Relaxed structures from a DFT study of interstitial C in LiTaO3 (R3c)

They can include metastable forms and reference structures, such as a clean host or a free molecule. Learned potentials proposed many of the starting structures, and made any amorphous part.

A periodic cell (CLi16O48Ta16), relaxed in r2SCAN:
81
Lattice="5.1374 -8.8982 0 -5.1374 -8.8982 0 -5.1374 -2.9661 -9.201" pbc="T T T"
Li -2.595 -16.328 -9.177
Li -10.19 -11.928 -9.168
Li -5.11 -11.787 -9.184
Li -7.557 -15.958 -9.023
Ta -5.088 -14.824 -8.473
Ta -7.697 -10.376 -8.485
Ta -5.183 -5.953 -8.487
Ta -2.449 -10.507 -8.335
O -4.204 -19.52 -7.509
O -4.134 -16.165 -7.498
O -6.765 -15.041 -7.516
O -1.664 -15.028 -7.489
O -4.47 -13.316 -7.485
O -1.507 -11.926 -7.483
O -6.669 -11.694 -7.524
O -4.172 -10.581 -7.5
O -1.929 -8.883 -7.506
O -7.045 -8.848 -7.506
O -4.166 -7.246 -7.486
O -4.453 -4.44 -7.499
Li -7.684 -13.36 -6.886
Li 0.003 -8.908 -6.853
Li -2.585 -13.417 -6.817
Li -5.127 -8.916 -6.846
Ta -2.559 -16.344 -6.179
Ta -5.144 -11.883 -6.165
Ta 0.032 -11.931 -6.17
Ta -2.594 -7.415 -6.178
O -0.934 -7.666 -5.276
O -3.56 -17.664 -5.215
O -3.19 -14.794 -5.217
O -6.139 -13.202 -5.225
O -3.467 -12.067 -5.227
O -0.651 -10.372 -5.25
O -5.775 -10.341 -5.214
O -3.585 -8.739 -5.203
O -6.069 -7.626 -5.183
O -3.228 -5.885 -5.232
O -3.454 -3.172 -5.21
O -0.966 -13.215 -5.139
Li -5.132 -14.883 -4.649
Li -2.568 -10.389 -4.555
Li -5.129 -5.965 -4.547
Li -2.554 -1.499 -4.546
Ta -2.583 -13.347 -3.88
Ta -5.133 -8.918 -3.866
Ta -0.025 -8.93 -3.913
Ta -2.609 -4.449 -3.876
O 0.563 -7.335 -3.075
O -4.297 -13.518 -3.033
O -1.655 -5.843 -2.965
O -1.662 -18.034 -2.918
O 0.892 -13.574 -2.911
O -1.935 -11.833 -2.889
O -4.129 -10.223 -2.908
O 0.995 -10.209 -2.891
O -1.666 -9.116 -2.942
O -4.531 -7.372 -2.897
O -1.927 -2.952 -2.921
O -1.647 -14.694 -2.847
Li -2.64 -16.383 -2.645
Li 0.001 -11.884 -2.251
Li -2.606 -7.447 -2.268
Li -0.025 -2.925 -2.252
Ta -0.106 -5.854 -1.7
Ta -2.547 -10.374 -1.573
Ta 2.569 -10.397 -1.552
Ta -0.038 -14.852 -1.539
C 1.631 -6.494 -0.696
O -0.648 -13.296 -0.601
O 1.563 -11.755 -0.62
O -3.585 -11.608 -0.58
O -0.909 -10.583 -0.6
O -3.18 -8.815 -0.639
O -1.024 -7.184 -0.608
O -3.523 -6.126 -0.584
O 1.546 -5.24 -0.62
O -0.774 -4.328 -0.641
O -0.899 -1.679 -0.627
O -0.946 -16.191 -0.521
O 1.952 -8.994 -0.481

A periodic cell (CLi38O114Ta38, charge -2), relaxed in r2SCAN:
191
Lattice="7.706 10.3812 4.6005 12.8434 -1.483 -4.6005 -5.1374 11.8642 -4.6005" pbc="T T T"
Li 7.681 10.374 -9.161
O 8.338 8.952 -7.522
O 6.13 10.541 -7.524
O 8.61 11.665 -7.518
Li 10.261 8.9 -6.851
Li 5.131 8.907 -6.849
Li 7.688 13.339 -6.85
Ta 10.249 5.934 -6.183
Ta 2.567 10.378 -6.169
Ta 7.701 10.386 -6.171
Ta 10.246 14.823 -6.191
O 12.13 2.958 -5.224
O 9.239 4.61 -5.231
O 6.767 5.738 -5.218
O 11.862 5.667 -5.233
O 4.491 7.477 -5.216
O 9.63 7.476 -5.222
O 1.567 9.055 -5.198
O 6.706 9.063 -5.227
O 11.861 9.056 -5.207
O -0.928 10.183 -5.202
O 4.223 10.189 -5.222
O 9.351 10.19 -5.232
O 1.924 11.907 -5.214
O 7.055 11.924 -5.22
O 12.175 11.921 -5.22
O 4.122 13.524 -5.219
O 9.283 13.49 -5.189
O 6.786 14.631 -5.208
O 11.915 14.611 -5.214
O 9.629 16.367 -5.227
O 11.839 17.956 -5.208
Li 12.953 7.313 -4.697
Li 7.702 7.426 -4.56
Li 5.133 11.89 -4.569
Li 7.688 16.347 -4.605
Li 12.819 16.304 -4.563
Li 10.252 2.979 -4.54
Li 2.578 7.412 -4.539
Li 0.005 11.869 -4.547
Li 10.268 11.862 -4.546
Ta 12.9 4.407 -3.95
Ta 10.267 0.003 -3.88
Ta 7.693 4.446 -3.882
Ta -0.004 8.903 -3.857
Ta 5.135 8.915 -3.86
Ta 10.285 8.904 -3.869
Ta -2.582 13.322 -3.87
Ta 2.595 13.356 -3.888
Ta 7.711 13.357 -3.874
Ta 12.826 13.364 -3.882
Ta 10.264 17.811 -3.892
Ta 15.387 17.804 -3.878
O 3.225 6.003 -2.979
O 8.613 -0.217 -2.925
O 5.78 1.539 -2.924
O 10.901 1.516 -2.905
O 3.554 3.132 -2.91
O 8.685 3.129 -2.914
O 13.848 3.052 -2.889
O 11.157 4.246 -2.875
O 6.043 4.251 -2.927
O 8.356 5.986 -2.931
O 0.977 7.591 -2.864
O 6.151 7.583 -2.929
O -1.668 8.704 -2.923
O 8.619 8.707 -2.93
O 13.766 8.679 -2.904
O 3.517 8.756 -2.905
O 0.633 10.447 -2.921
O 5.807 10.454 -2.923
O 10.918 10.458 -2.933
O 16.045 10.462 -2.923
O -1.578 12.014 -2.909
O 3.581 12.023 -2.915
O 8.698 12.025 -2.908
O 13.825 12.036 -2.905
O 0.923 13.142 -2.928
O 6.062 13.169 -2.919
O 11.185 13.151 -2.914
O 16.32 13.157 -2.92
O -1.923 14.858 -2.929
O 3.216 14.881 -2.91
O 8.352 14.888 -2.912
O 13.478 14.889 -2.918
O 1.029 16.467 -2.935
O 6.116 16.473 -2.882
O 11.268 16.48 -2.918
O 16.382 16.473 -2.924
O 3.463 17.618 -2.88
O 8.622 17.591 -2.915
O 13.744 17.605 -2.913
O 10.918 19.323 -2.9
O 11.215 7.631 -2.839
O 13.197 5.93 -2.644
Li 15.312 5.841 -2.487
Li 7.711 1.481 -2.257
Li -0.009 5.895 -2.318
Li 10.307 5.928 -2.264
Li 5.124 5.96 -2.277
Li 2.569 10.407 -2.265
Li 7.713 10.382 -2.259
Li 12.833 10.377 -2.252
Li 0 14.841 -2.273
Li 10.269 14.837 -2.257
Li 15.391 14.829 -2.255
Li 7.694 19.28 -2.251
Li 5.127 14.838 -2.25
Ta 5.143 2.945 -1.589
Ta -0.019 2.953 -1.581
Ta 10.299 3.027 -1.602
Ta 2.576 7.417 -1.554
Ta 7.72 7.412 -1.583
Ta 12.847 7.416 -1.557
Ta 17.949 7.409 -1.593
Ta 0.011 11.886 -1.564
Ta 5.157 11.88 -1.575
Ta 10.272 11.873 -1.57
Ta 15.4 11.851 -1.587
Ta 2.547 16.328 -1.581
Ta 7.7 16.32 -1.576
Ta 12.825 16.324 -1.575
Ta 5.131 20.761 -1.562
O 1.662 5.643 -0.871
O 1.984 9.189 -0.755
O 4.338 7.189 -0.696
O 1.896 0.04 -0.599
O 4.125 1.639 -0.616
O 1.628 2.719 -0.628
O 6.783 2.756 -0.618
O 4.519 4.479 -0.618
O 9.618 4.51 -0.578
O 6.762 6.067 -0.622
O 9.342 7.226 -0.593
O 14.487 7.257 -0.558
O 17.317 8.941 -0.628
O 7.061 8.95 -0.63
O 12.149 9.01 -0.593
O 9.276 10.54 -0.615
O 14.399 10.547 -0.605
O 19.527 10.516 -0.631
O 4.2 10.596 -0.566
O 6.811 11.678 -0.624
O 11.915 11.688 -0.604
O 17.047 11.66 -0.613
O 1.644 11.759 -0.595
O 4.493 13.42 -0.634
O 9.624 13.404 -0.633
O 14.762 13.401 -0.624
O 1.556 14.994 -0.612
O 6.704 14.998 -0.609
O 11.832 14.987 -0.626
O 4.203 16.113 -0.617
O 9.345 16.114 -0.617
O 1.897 17.848 -0.606
O 7.065 17.852 -0.606
O 4.116 19.444 -0.602
O 1.624 20.555 -0.626
O 11.813 6.175 -0.469
Li 5.143 8.889 0.008
Li 7.713 13.357 0.044
Li 12.846 13.351 0.037
Li 5.126 17.799 0.039
Li 2.658 4.298 0.06
Li 7.709 4.437 0.058
C 1.726 6.791 0.108
Li 10.266 8.905 0.053
Li 15.408 8.916 0.057
Li 2.576 13.38 0.056
Ta 5.154 5.944 0.683
Ta 2.549 10.382 0.687
Ta 7.696 10.377 0.721
Ta 12.812 10.364 0.722
Ta 5.121 14.833 0.72
Ta 10.271 14.842 0.729
Ta 10.262 5.939 0.75
O 8.598 14.589 1.637
O 3.568 5.665 1.713
O 5.782 7.472 1.673
O 10.894 7.475 1.734
O 3.552 9.057 1.662
O 8.7 9.063 1.689
O 13.831 9.065 1.704
O 6.05 10.177 1.676
O 11.179 10.197 1.718
O 8.344 11.899 1.678
O 6.118 13.497 1.672
O 5.768 16.374 1.663
Li 5.114 11.86 2.329
Li 7.686 7.43 2.351
Li 10.255 11.873 2.353

A periodic cell (CLi16O48Ta16, charge -2), relaxed in r2SCAN:
81
Lattice="5.1374 -8.8982 0 -5.1374 -8.8982 0 -5.1374 -2.9661 -9.201" pbc="T T T"
Li -5.132 -11.891 -9.11
Li -2.551 -7.424 -9.133
Ta -5.129 -14.895 -8.493
Ta -2.557 -10.39 -8.506
Ta -5.192 -5.931 -8.481
Ta -7.699 -10.323 -8.449
O -4.225 -19.466 -7.489
O -6.79 -15.034 -7.545
O -4.531 -13.293 -7.492
O -6.731 -11.704 -7.486
O -1.586 -11.692 -7.482
O -4.224 -10.572 -7.49
O -1.943 -8.849 -7.484
O -4.183 -7.24 -7.475
O -4.52 -4.425 -7.457
O -4.137 -16.139 -7.413
O -1.615 -14.987 -7.394
O -7.027 -8.868 -7.415
Li -5.153 -17.783 -6.949
Li -2.562 -4.474 -6.875
Li -2.614 -13.303 -6.826
Li -5.119 -8.933 -6.811
Ta -2.576 -16.311 -6.158
Ta -5.152 -11.865 -6.172
Ta -0.009 -11.828 -6.18
Ta -2.539 -7.42 -6.21
O -3.078 -5.805 -5.418
Li -5.091 -5.872 -5.267
O -3.559 -17.63 -5.168
O -3.223 -14.784 -5.171
O -1.057 -13.142 -5.225
O -3.5 -12.064 -5.194
O -5.779 -10.303 -5.207
O -0.664 -10.303 -5.188
O -0.906 -7.584 -5.194
O -3.512 -3.125 -5.214
O -6.105 -13.117 -5.118
O -3.567 -8.673 -5.145
O -6.052 -7.579 -5.149
Li -2.601 -10.393 -4.532
Li -0.017 -5.868 -4.544
Li -2.546 -1.485 -4.543
Ta -2.572 -13.351 -3.855
Ta -0.023 -8.858 -3.875
Ta -2.67 -4.463 -3.864
Ta -5.144 -8.886 -3.842
O 0.699 -14.239 -3.563
O -1.679 -17.967 -2.904
O -4.25 -13.537 -2.905
O -1.971 -11.788 -2.913
O -4.149 -10.268 -2.902
O 1.001 -10.122 -2.876
O -1.65 -9.099 -2.878
O 0.628 -7.33 -2.894
O -1.614 -5.774 -2.853
O -1.877 -2.854 -2.865
O -1.707 -14.664 -2.786
C 0.92 -13.132 -2.58
O -4.499 -7.599 -2.644
Li -5.149 -11.879 -2.354
Li -0.169 -11.514 -2.276
Li -2.574 -7.44 -2.176
Li 2.558 -7.423 -2.204
Ta 0.025 -14.759 -1.696
Ta 2.591 -10.381 -1.6
Ta -0.016 -5.92 -1.577
Ta -2.625 -10.385 -1.542
Li -2.676 -4.473 -0.893
O -3.585 -11.721 -0.575
O -0.937 -10.612 -0.628
O 1.905 -8.819 -0.61
O -1.002 -7.257 -0.582
O -3.496 -6.206 -0.568
O 1.587 -6.09 -0.558
O -0.695 -4.372 -0.62
O -0.919 -1.627 -0.561
O -1.052 -16.101 -0.538
O 1.603 -11.635 -0.529
O -3.205 -8.881 -0.547
O -0.666 -13.381 -0.41
Li -0.001 -17.692 -0.043

A periodic cell (CLi16O48Ta16, charge +3, atomic moments summing to 0.7 μB), relaxed in r2SCAN:
81
Lattice="5.1374 -8.8982 0 -5.1374 -8.8982 0 -5.1374 -2.9661 -9.201" pbc="T T T"
Li -0.033 -11.891 -9.193
Li -2.555 -16.336 -9.096
Ta -5.186 -14.898 -8.491
Ta -7.741 -10.369 -8.539
Ta -5.149 -5.932 -8.476
Ta -2.608 -10.352 -8.441
O -4.159 -16.139 -7.48
O -1.648 -15.072 -7.484
O -6.805 -14.986 -7.461
O -4.469 -13.331 -7.509
O -1.596 -11.697 -7.517
O -7.099 -8.887 -7.451
O -1.896 -8.84 -7.51
O -4.122 -7.25 -7.529
O -4.539 -4.385 -7.545
O -4.174 -19.479 -7.423
O -6.713 -11.625 -7.431
O -4.228 -10.566 -7.434
Li -5.161 -8.848 -7.13
Li -7.777 -13.257 -7.004
Li -2.528 -13.391 -6.847
Li 0.03 -8.907 -6.826
Ta -5.104 -12.032 -6.253
Ta -0.078 -11.884 -6.189
Ta -2.507 -7.415 -6.247
Ta -2.583 -16.301 -6.15
Li -7.927 -10.404 -5.799
O -3.545 -8.813 -5.259
O -3.526 -3.248 -5.266
O -3.621 -17.629 -5.225
O -3.222 -14.788 -5.184
O -6.167 -13.239 -5.239
O -1.053 -13.205 -5.218
O -3.516 -12.068 -5.183
O -0.635 -10.355 -5.177
O -0.968 -7.631 -5.179
O -3.308 -5.969 -5.175
O -6.072 -7.688 -5.148
O -5.917 -10.517 -4.921
Li -0.132 -14.816 -4.606
Li -2.518 -10.435 -4.547
Li 0.007 -5.968 -4.528
Ta -2.677 -4.58 -4.003
Ta -2.596 -13.333 -3.863
C -6.858 -10.563 -3.921
Ta -4.899 -8.783 -3.936
Ta 0.019 -8.928 -3.844
O -1.615 -18.341 -3.109
O -1.838 -2.778 -3.136
O -1.548 -14.663 -2.912
O -4.222 -13.55 -2.88
O 0.931 -13.52 -2.869
O -1.934 -11.816 -2.896
O -4.116 -10.187 -2.897
O -1.646 -9.102 -2.889
O 0.623 -7.359 -2.911
O -4.44 -7.345 -2.867
O -1.59 -5.715 -2.906
O 0.97 -10.219 -2.798
Li -0.036 -11.866 -2.356
Li -2.496 -7.4 -2.256
Li -5.039 -11.84 -2.188
Li 2.483 -7.257 -2.203
Ta -0.042 -14.815 -1.551
Ta -2.559 -10.377 -1.57
Ta -0.039 -5.907 -1.589
Ta 2.447 -10.392 -1.434
O -1.05 -16.163 -0.636
O -0.709 -13.303 -0.575
O 1.566 -11.787 -0.576
O -3.603 -11.691 -0.621
O -0.927 -10.585 -0.563
O -3.231 -8.858 -0.581
O 1.884 -8.844 -0.58
O -1.042 -7.246 -0.624
O 1.606 -6.161 -0.59
O -3.538 -6.108 -0.566
O -0.672 -4.396 -0.606
O -0.977 -1.7 -0.624
Li -0.063 -8.867 -0.053
Li 2.471 -4.448 -0.073

A periodic cell (CLi16O48Ta16, charge +4), relaxed in HSE06:
81
Lattice="5.1374 -8.8982 0 -5.1374 -8.8982 0 -5.1374 -2.9661 -9.201" pbc="T T T"
Li -5.083 -11.989 -9.177
Li -2.83 -16.371 -9.081
Li -2.453 -7.572 -9.012
Ta -5.182 -14.826 -8.507
Ta -7.737 -10.376 -8.469
Ta -2.566 -10.421 -8.484
Ta -5.202 -5.802 -8.278
O -7.089 -8.811 -7.58
O -4.226 -19.436 -7.475
O -4.126 -16.093 -7.484
O -6.779 -15.052 -7.508
O -4.536 -13.283 -7.542
O -6.754 -11.68 -7.456
O -1.555 -11.696 -7.463
O -4.201 -10.595 -7.481
O -1.965 -8.851 -7.534
O -4.144 -7.182 -7.523
O -4.406 -4.363 -7.459
O -1.665 -14.989 -7.438
Li -5.189 -17.706 -7.042
Li -2.649 -13.293 -7.009
Li -5.127 -8.863 -6.911
Li -2.521 -4.478 -6.809
Ta -5.169 -11.858 -6.263
Ta 0.068 -11.78 -6.209
Ta -2.559 -7.437 -6.166
Ta -2.599 -16.31 -6.142
O -3.549 -17.687 -5.219
O -0.92 -13.209 -5.218
O -0.69 -10.368 -5.162
O -3.593 -8.711 -5.233
O -0.903 -7.664 -5.245
O -6.079 -7.645 -5.229
O -3.129 -5.888 -5.175
O -3.513 -3.172 -5.166
O -3.209 -14.811 -5.124
O -6.107 -13.137 -5.142
O -3.562 -12.145 -5.136
O -5.733 -10.398 -5.128
Li -5.167 -14.842 -5.011
Li -2.678 -10.396 -4.788
Li -5.03 -5.995 -4.571
Li -2.51 -1.526 -4.544
Ta -2.343 -13.291 -4.012
Ta 0.067 -8.994 -3.986
Ta -5.157 -8.859 -3.889
Ta -2.571 -4.453 -3.853
Li -5.205 -11.697 -3.574
O -1.886 -11.77 -2.964
O -4.086 -10.181 -2.954
O 0.742 -7.404 -2.961
O -1.602 -18.028 -2.871
O -1.594 -14.625 -2.876
O 0.957 -13.571 -2.881
O 1.009 -10.193 -2.891
O -1.593 -8.961 -2.887
O -4.526 -7.332 -2.938
O -1.916 -2.906 -2.921
O -1.491 -5.718 -2.803
O -4.144 -13.253 -2.577
Li -2.472 -16.345 -2.269
Li -2.678 -7.291 -2.345
Li 0.045 -11.87 -2.248
Ta -2.457 -10.194 -1.768
Ta 0 -6.306 -1.665
Ta -0.03 -14.837 -1.582
Ta 2.615 -10.421 -1.552
C 0.78 -3.835 -1.428
O -3.632 -11.877 -0.826
O -0.244 -4.278 -0.785
O -1.014 -16.143 -0.603
O -0.615 -13.321 -0.58
O 1.565 -11.7 -0.606
O -0.98 -10.63 -0.634
O -3.22 -8.916 -0.582
O 1.963 -8.887 -0.589
O -0.987 -7.385 -0.577
O -3.498 -6.208 -0.629
O 1.599 -6.186 -0.614
O -0.921 -1.726 -0.501
Li -5.15 -8.89 -0.152

A periodic cell (CLi16O48Ta16, charge +3, net moment 1 μB), relaxed in HSE06:
81
Lattice="5.1374 -8.8982 0 -5.1374 -8.8982 0 -5.1374 -2.9661 -9.201" pbc="T T T"
Li -10.21 -11.879 -9.157
Li -7.681 -7.438 -9.137
Ta -2.406 -10.324 -8.551
Ta -5.108 -14.886 -8.548
Ta -5.164 -5.859 -8.487
Ta -7.725 -10.381 -8.448
Li -5.231 -8.69 -8.096
O -4.433 -13.284 -7.555
O -4.077 -7.168 -7.57
O -4.201 -19.485 -7.477
O -4.147 -16.092 -7.48
O -1.612 -15.039 -7.471
O -6.749 -14.923 -7.468
O -1.576 -11.666 -7.482
O -7.111 -8.812 -7.53
O -1.901 -8.802 -7.544
O -4.515 -4.353 -7.52
O -6.65 -11.643 -7.441
O -4.114 -10.389 -7.205
Li -2.497 -13.363 -6.856
Li -2.651 -4.34 -6.917
Li 0.038 -8.886 -6.837
Ta -2.507 -7.257 -6.307
Ta -5.119 -12.13 -6.237
Ta -0.028 -11.856 -6.162
C -4.552 -9.549 -6.215
Ta -2.534 -16.322 -6.144
O -5.456 -10.192 -5.408
O -3.654 -8.881 -5.439
O -3.593 -17.605 -5.205
O -3.196 -14.789 -5.189
O -6.139 -13.226 -5.167
O -1.012 -13.165 -5.189
O -3.525 -12.118 -5.191
O -0.631 -10.334 -5.181
O -0.996 -7.64 -5.206
O -3.226 -5.916 -5.172
O -3.502 -3.202 -5.207
O -6.09 -7.605 -5.093
Li -0.017 -14.801 -4.67
Li 0.025 -6.004 -4.567
Li -2.536 -10.487 -4.498
Li 2.37 -10.388 -4.505
Ta -2.575 -13.365 -3.867
Ta -0.048 -8.88 -3.888
Ta -2.606 -4.422 -3.849
Ta -5.191 -8.79 -3.734
O -1.661 -17.98 -2.877
O -1.567 -14.654 -2.861
O -4.209 -13.545 -2.871
O 0.901 -13.508 -2.871
O -1.965 -11.799 -2.925
O -4.149 -10.152 -2.92
O 1 -10.158 -2.884
O -1.654 -9.091 -2.9
O -4.438 -7.334 -2.874
O 0.604 -7.34 -2.925
O -1.609 -5.731 -2.862
O -1.956 -2.876 -2.938
Li -2.63 -16.274 -2.367
Li -0.053 -11.78 -2.386
Li -5.132 -11.821 -2.301
Li -2.544 -7.414 -2.205
Ta 0.035 -14.758 -1.589
Ta -2.575 -10.377 -1.575
Ta -0.028 -5.916 -1.634
Ta 2.524 -10.362 -1.538
O -0.971 -16.146 -0.602
O -0.681 -13.308 -0.561
O -3.61 -11.655 -0.639
O 1.566 -11.717 -0.604
O -0.93 -10.606 -0.625
O -3.164 -8.834 -0.585
O -3.527 -6.133 -0.577
O -0.954 -1.678 -0.614
O 1.912 -8.851 -0.537
O -0.99 -7.192 -0.543
O 1.566 -6.175 -0.523
O -0.612 -4.446 -0.519
Li -0.054 -8.903 -0.245
Li 2.456 -4.431 -0.116

A periodic cell (CLi16O48Ta16, charge +2), relaxed in HSE06:
81
Lattice="5.1374 -8.8982 0 -5.1374 -8.8982 0 -5.1374 -2.9661 -9.201" pbc="T T T"
Ta -5.224 -14.912 -8.476
Ta -7.71 -10.382 -8.527
Ta -2.594 -10.269 -8.475
Ta -5.035 -5.97 -8.476
O -1.742 -14.874 -7.73
O -4.315 -13.299 -7.713
O -1.654 -11.859 -7.711
O -4.216 -19.536 -7.571
O -6.66 -11.676 -7.568
O -7.103 -8.819 -7.576
O -4.197 -16.147 -7.469
O -4.18 -10.54 -7.474
O -4.467 -4.454 -7.481
O -6.808 -15.024 -7.443
O -1.903 -8.841 -7.444
O -4.141 -7.278 -7.441
Li -7.7 -13.297 -6.884
Li -5.185 -8.92 -6.875
Li 0.037 -8.935 -6.872
Li -2.569 -13.354 -6.591
Ta -2.592 -16.289 -6.227
Ta -5.095 -11.869 -6.233
Ta -0.023 -11.907 -6.232
Ta -2.57 -7.419 -6.115
O -3.573 -17.597 -5.291
O -5.736 -10.355 -5.292
O -0.592 -10.353 -5.255
O -3.531 -3.203 -5.288
O -3.182 -14.766 -5.249
O -1.028 -13.178 -5.245
O -6.147 -13.134 -5.248
O -3.487 -12.102 -5.244
O -3.584 -8.725 -5.151
O -6.1 -7.653 -5.248
Li -7.701 -10.389 -5.063
O -0.931 -7.642 -5.149
O -3.194 -5.889 -5.146
Li -0.03 -14.857 -4.588
Li -5.139 -14.798 -4.59
Li -2.533 -10.402 -4.592
Ta -5.153 -8.953 -3.911
Ta 0.045 -8.892 -3.907
Ta -2.607 -4.415 -3.912
Ta -2.572 -13.35 -3.842
O -1.754 -18.236 -3.02
O 1.251 -10.2 -3.011
O -2.069 -2.717 -3.014
O -1.593 -14.681 -2.914
O 0.923 -13.564 -2.926
O -4.214 -13.528 -2.921
O -1.902 -11.831 -2.921
O -4.13 -10.215 -2.923
O -1.542 -9.18 -2.91
O -4.607 -7.423 -2.911
O 0.636 -7.364 -2.934
O -1.557 -5.647 -2.909
C 2.569 -10.384 -2.513
Li -2.571 -7.422 -2.307
Li 0.128 -11.822 -2.242
Li 2.547 -7.553 -2.243
Li -0.114 -2.885 -2.243
Ta -0.03 -14.847 -1.603
Ta -2.546 -10.41 -1.598
Ta 0.003 -5.905 -1.603
O -3.152 -8.858 -0.66
O -1.019 -7.203 -0.656
O -3.529 -6.18 -0.653
O -1.039 -16.137 -0.621
O -0.677 -13.334 -0.585
O 1.508 -11.878 -0.586
O -3.526 -11.72 -0.583
O -0.928 -10.629 -0.611
O 1.799 -8.722 -0.581
O 1.633 -6.094 -0.583
O -0.606 -4.379 -0.626
O -0.741 -1.645 -0.587
Ta 2.569 -10.386 -0.238
Li -2.57 -13.35 -0.052
Li -2.542 -4.558 -0.051
Li -0.108 -8.866 -0.045
Li -5.052 -8.826 -0.049

A periodic cell (CLi16O48Ta16, charge +1, net moment 1 μB), relaxed in HSE06:
81
Lattice="5.1374 -8.8982 0 -5.1374 -8.8982 0 -5.1374 -2.9661 -9.201" pbc="T T T"
Li -2.573 -16.254 -9.142
Li -5.12 -11.891 -9.142
Li -2.577 -7.399 -9.143
Ta -5.171 -14.824 -8.467
Ta -2.581 -10.374 -8.454
Ta -7.628 -10.308 -8.509
Ta -5.13 -5.892 -8.497
O -4.439 -4.237 -7.737
O -4.21 -19.27 -7.545
O -4.123 -16.06 -7.466
O -6.79 -15.038 -7.505
O -1.639 -14.984 -7.526
O -4.56 -13.255 -7.516
O -1.574 -11.69 -7.451
O -6.746 -11.63 -7.47
O -4.2 -10.582 -7.474
O -7.058 -8.793 -7.514
O -1.951 -8.834 -7.512
O -4.144 -7.165 -7.47
Li -2.67 -13.341 -7.108
Li -7.678 -13.354 -6.905
Li -5.162 -17.655 -6.83
Li -5.138 -8.857 -6.847
Ta 0.189 -11.676 -6.4
Ta -2.58 -7.426 -6.166
Ta -2.547 -16.258 -6.145
Ta -5.149 -11.861 -6.15
O -0.353 -13.807 -5.628
O -0.556 -10.261 -5.267
O -3.502 -3.154 -5.253
O -3.546 -17.543 -5.175
O -3.137 -14.71 -5.16
O -6.155 -13.159 -5.187
O -5.791 -10.326 -5.191
O -3.58 -8.712 -5.184
O -6.058 -7.633 -5.194
O -0.927 -7.609 -5.221
O -3.133 -5.893 -5.178
O -3.538 -12.074 -5.142
C -1.044 -13.044 -5.041
Li -2.494 -10.407 -4.654
Li 2.553 -10.354 -4.55
Li -0.045 -5.95 -4.602
Li -4.9 -6.242 -4.404
Ta -5.172 -8.944 -3.857
Ta -0.017 -8.878 -3.889
Ta -2.582 -4.447 -3.853
Ta -2.765 -13.327 -3.687
O -1.667 -17.997 -2.898
O 0.875 -13.568 -2.95
O -4.423 -13.486 -2.851
O -1.972 -11.81 -2.867
O -4.17 -10.196 -2.855
O 0.979 -10.182 -2.903
O -1.648 -9.112 -2.926
O -4.557 -7.373 -2.89
O 0.596 -7.315 -2.911
O -1.986 -2.899 -2.915
O -1.659 -14.598 -2.822
O -1.638 -5.746 -2.843
Li -0.03 -11.856 -2.272
Li -2.622 -7.431 -2.311
Li 2.535 -7.42 -2.267
Li -0.1 -2.893 -2.211
Ta 2.519 -10.372 -1.578
Ta -2.575 -10.344 -1.554
Ta -0.013 -14.821 -1.549
Ta -0.033 -5.929 -1.536
O -0.961 -1.712 -0.651
O -1.009 -16.129 -0.586
O -0.634 -13.286 -0.588
O -3.575 -11.683 -0.618
O 1.536 -11.67 -0.595
O -0.948 -10.57 -0.59
O -3.187 -8.792 -0.625
O 1.936 -8.842 -0.58
O -0.992 -7.271 -0.584
O -3.498 -6.097 -0.623
O 1.607 -6.138 -0.581
O -0.637 -4.4 -0.55
Li -5.13 -8.935 -0.194

A periodic cell (CLi16O48Ta16), relaxed in HSE06:
81
Lattice="5.1374 -8.8982 0 -5.1374 -8.8982 0 -5.1374 -2.9661 -9.201" pbc="T T T"
Li -2.55 -16.258 -9.141
Li -5.146 -11.864 -9.145
Li -2.58 -7.407 -9.145
Ta -5.16 -14.827 -8.465
Ta -2.579 -10.374 -8.459
Ta -7.682 -10.323 -8.47
Ta -5.12 -5.902 -8.503
O -4.397 -4.28 -7.75
O -4.217 -19.333 -7.552
O -4.126 -16.077 -7.465
O -6.785 -15.04 -7.507
O -1.636 -14.989 -7.537
O -4.548 -13.269 -7.504
O -1.576 -11.696 -7.503
O -6.735 -11.641 -7.48
O -4.201 -10.586 -7.476
O -7.062 -8.8 -7.507
O -1.955 -8.834 -7.508
O -4.142 -7.183 -7.478
Li -2.656 -13.345 -7.072
Li -7.665 -13.351 -6.915
Li -5.142 -8.865 -6.87
Li -0.014 -8.832 -6.843
Ta 0.151 -11.813 -6.34
Ta -2.578 -7.414 -6.156
Ta -2.537 -16.253 -6.146
Ta -5.145 -11.862 -6.141
O -0.411 -13.671 -5.617
O -0.525 -10.177 -5.291
O -3.514 -17.525 -5.154
O -3.134 -14.712 -5.163
O -6.171 -13.167 -5.2
O -5.793 -10.321 -5.194
O -3.561 -8.722 -5.184
O -6.042 -7.631 -5.205
O -0.933 -7.563 -5.204
O -3.169 -5.882 -5.191
O -3.48 -3.132 -5.218
O -3.573 -12.069 -5.12
C -1.147 -12.839 -5.047
Li -2.428 -10.466 -4.709
Li 2.554 -10.346 -4.558
Li -0.025 -5.924 -4.573
Li -4.982 -6.165 -4.446
Ta -5.152 -8.935 -3.864
Ta -0.02 -8.897 -3.919
Ta -2.589 -4.447 -3.856
Ta -2.735 -13.364 -3.664
O -1.65 -17.997 -2.899
O 0.869 -13.555 -2.942
O -4.453 -13.494 -2.885
O -4.168 -10.194 -2.856
O 0.991 -10.179 -2.905
O -1.642 -9.127 -2.916
O -4.542 -7.358 -2.906
O 0.597 -7.31 -2.914
O -1.982 -2.91 -2.902
O -1.64 -14.642 -2.833
O -1.966 -11.842 -2.826
O -1.66 -5.758 -2.849
Li -0.02 -11.851 -2.264
Li -2.6 -7.443 -2.283
Li 2.519 -7.432 -2.266
Li -0.086 -2.912 -2.219
Ta 2.53 -10.367 -1.579
Ta -2.578 -10.345 -1.557
Ta -0.041 -5.944 -1.556
Ta 0.007 -14.826 -1.546
O -1.004 -16.126 -0.591
O -0.633 -13.293 -0.587
O -3.575 -11.697 -0.627
O 1.54 -11.667 -0.597
O -0.951 -10.571 -0.577
O -3.191 -8.792 -0.637
O 1.927 -8.834 -0.599
O -1.015 -7.256 -0.586
O -3.496 -6.09 -0.614
O 1.609 -6.136 -0.593
O -0.637 -4.403 -0.565
O -0.959 -1.703 -0.645
Li -5.124 -8.928 -0.107
